Relaxed structures: Mg2CdZnO4

Films of Mg2CdZnO4 with (010) faces were cut to different thicknesses. Each has the bulk's composition, and bare surfaces. Indices refer to the conventional cell of the ordered crystal (Cm). On the hexagonal axes of the simpler crystal in which Zn and Cd aren't told apart, (010) is of the type {11-20}. The in-plane lattice was held at the bulk's, and all atoms relaxed.

The (010) surface of Mg2CdZnO4 (Cm), 5.1 Å film, relaxed in PBE:
24
Lattice="10.8048 0.0001 0 -0.0424 5.864 0 0 0 16.3669" pbc="T T F"
O 4.591 4.923 6.377
Cd 0.028 0.93 6.539
O 10.045 4.797 6.507
O 7.425 0.897 6.62
O 2.119 1.053 6.567
Zn 5.551 0.669 6.73
Mg 8.152 4.996 6.686
Mg 2.71 5.117 6.664
O 4.678 1.746 8.183
Mg 2.667 2.042 8.183
Mg 8.018 1.985 8.183
O 9.998 2.132 8.183
Cd 5.285 3.841 8.183
O 7.501 3.901 8.183
O 2.048 3.989 8.183
Zn 10.76 3.97 8.183
Zn 5.551 0.669 9.637
O 7.425 0.897 9.747
Mg 8.152 4.996 9.681
Mg 2.71 5.117 9.703
Cd 0.028 0.93 9.827
O 2.119 1.053 9.8
O 10.045 4.797 9.86
O 4.591 4.923 9.99

The (010) surface of Mg2CdZnO4 (Cm), 6.7 Å film, relaxed in PBE:
32
Lattice="10.8048 0.0001 0 -0.0424 5.864 0 0 0 18.0504" pbc="T T F"
O 4.621 4.975 6.331
Cd 0.029 0.888 6.533
O 2.121 1.009 6.527
O 10.024 4.768 6.464
Mg 2.738 5.089 6.635
O 7.413 0.902 6.745
Zn 5.534 0.712 6.843
Mg 8.159 5.018 6.783
Mg 2.669 2.001 8.106
Zn -0.017 3.905 8.057
O 2.05 3.941 8.097
Cd 5.33 3.883 8.075
O 4.678 1.807 8.242
Mg 8.035 2.009 8.235
O 10.02 2.077 8.168
O 7.522 3.927 8.261
O 2.141 0.995 9.789
O 10.059 4.739 9.808
Mg 2.611 4.941 9.816
Mg 8.05 4.934 9.944
O 4.597 5.009 9.883
Zn 5.407 0.973 9.993
O 7.473 1.009 9.954
Cd 10.753 0.951 9.975
Zn 0.11 3.644 11.207
Mg 2.778 2.086 11.268
O 1.989 3.833 11.305
Mg 8.162 2.157 11.416
Cd 5.41 3.82 11.517
O 7.503 3.941 11.523
O 4.643 1.836 11.586
O 10.045 2.043 11.719

The (010) surface of Mg2CdZnO4 (Cm), 8.4 Å film, relaxed in PBE:
40
Lattice="10.8048 0.0001 0 -0.0424 5.864 0 0 0 19.7338" pbc="T T F"
O 4.59 4.945 6.32
Cd 0.042 0.923 6.499
O 10.058 4.793 6.491
O 2.13 1.017 6.597
O 7.412 0.879 6.677
Mg 8.178 5.004 6.742
Mg 2.723 5.088 6.701
Zn 5.535 0.678 6.775
O 10 2.12 8.108
Zn -0.022 3.946 8.126
Cd 5.329 3.871 8.068
O 4.699 1.782 8.194
Mg 2.691 2.009 8.177
Mg 8.022 1.978 8.19
O 2.045 3.944 8.18
O 7.53 3.902 8.214
Zn 5.42 0.912 9.867
O 2.171 1.045 9.867
O 7.475 0.956 9.867
Cd 10.775 1.043 9.867
O 10.109 4.783 9.867
Mg 2.584 4.95 9.867
Mg 8.082 4.881 9.867
O 4.582 4.954 9.867
O 4.699 1.782 11.54
Mg 8.022 1.978 11.544
O 7.53 3.902 11.52
Mg 2.691 2.009 11.556
O 10 2.12 11.626
Zn -0.022 3.946 11.608
O 2.045 3.944 11.554
Cd 5.329 3.871 11.666
Zn 5.535 0.678 12.959
Mg 8.178 5.004 12.991
Mg 2.723 5.088 13.032
O 7.412 0.879 13.057
O 2.13 1.017 13.137
Cd 0.042 0.923 13.235
O 10.058 4.793 13.242
O 4.59 4.945 13.414
